Relaxed structures: WMoS2Se2

A uniaxial stress strained WMoS2Se2 along [001]. Positive strain is tensile. Indices refer to the conventional cell of the ordered crystal (Cm). The atoms and the rest of the lattice relaxed, so that the only stress is the imposed one.

WMoS2Se2 (Cm), +1.2% uniaxial strain along [001], relaxed in PBE+D3(BJ) (GPAW):
{"group": "Cm", "cell": {"a": 12.526, "b": 3.209, "c": 11.268, "beta": 98.95}, "sites": [["Mo", "2a", 0.0017, 0.5, 0.7528], ["Mo", "2a", 0.4985, 0.5, 0.4965], ["S", "2a", 0.1217, 0.5, 0.4348], ["S", "2a", 0.1258, 0, 0.1909], ["S", "2a", 0.3742, 0.5, 0.1435], ["S", "2a", 0.3791, 0, 0.8986], ["Se", "2a", 0.1358, 0, 0.6872], ["Se", "2a", 0.1407, 0.5, 0.9434], ["Se", "2a", 0.3598, 0, 0.3896], ["Se", "2a", 0.3654, 0.5, 0.6446], ["W", "2a", 0.0022, 0, 0.0038], ["W", "2a", 0.499, 0, 0.2483]]}

WMoS2Se2 (Cm), +2.4% uniaxial strain along [001], relaxed in PBE+D3(BJ) (GPAW):
{"group": "Cm", "cell": {"a": 12.499, "b": 3.202, "c": 11.402, "beta": 99.26}, "sites": [["Mo", "2a", 0.0015, 0.5, 0.7532], ["Mo", "2a", 0.4987, 0.5, 0.4965], ["S", "2a", 0.1219, 0.5, 0.4348], ["S", "2a", 0.126, 0, 0.1911], ["S", "2a", 0.3742, 0.5, 0.1432], ["S", "2a", 0.379, 0, 0.8982], ["Se", "2a", 0.1356, 0, 0.6877], ["Se", "2a", 0.1404, 0.5, 0.9439], ["Se", "2a", 0.36, 0, 0.3888], ["Se", "2a", 0.3654, 0.5, 0.6437], ["W", "2a", 0.0021, 0, 0.0044], ["W", "2a", 0.4992, 0, 0.2485]]}

WMoS2Se2 (Cm), +3.6% uniaxial strain along [001], relaxed in PBE+D3(BJ) (GPAW):
{"group": "Cm", "cell": {"a": 12.468, "b": 3.195, "c": 11.535, "beta": 99.5}, "sites": [["Mo", "2a", 0.0013, 0.5, 0.7536], ["Mo", "2a", 0.4989, 0.5, 0.4965], ["S", "2a", 0.122, 0.5, 0.4347], ["S", "2a", 0.1261, 0, 0.1911], ["S", "2a", 0.3742, 0.5, 0.1431], ["S", "2a", 0.379, 0, 0.8981], ["Se", "2a", 0.1354, 0, 0.688], ["Se", "2a", 0.1402, 0.5, 0.9442], ["Se", "2a", 0.3602, 0, 0.3882], ["Se", "2a", 0.3655, 0.5, 0.643], ["W", "2a", 0.002, 0, 0.0049], ["W", "2a", 0.4993, 0, 0.2486]]}

WMoS2Se2 (Cm), +3.6% uniaxial strain along [001], other dimensions held, relaxed in PBE+D3(BJ) (GPAW):
{"group": "Cm", "cell": {"a": 12.565, "b": 3.217, "c": 11.535, "beta": 98.97}, "sites": [["Mo", "2a", 0.0016, 0.5, 0.7535], ["Mo", "2a", 0.4985, 0.5, 0.4963], ["S", "2a", 0.1204, 0.5, 0.4335], ["S", "2a", 0.1247, 0, 0.1902], ["S", "2a", 0.3755, 0.5, 0.1441], ["S", "2a", 0.3806, 0, 0.8995], ["Se", "2a", 0.134, 0, 0.6864], ["Se", "2a", 0.1391, 0.5, 0.9431], ["Se", "2a", 0.3612, 0, 0.3895], ["Se", "2a", 0.3669, 0.5, 0.6448], ["W", "2a", 0.0022, 0, 0.0049], ["W", "2a", 0.4991, 0, 0.2484]]}
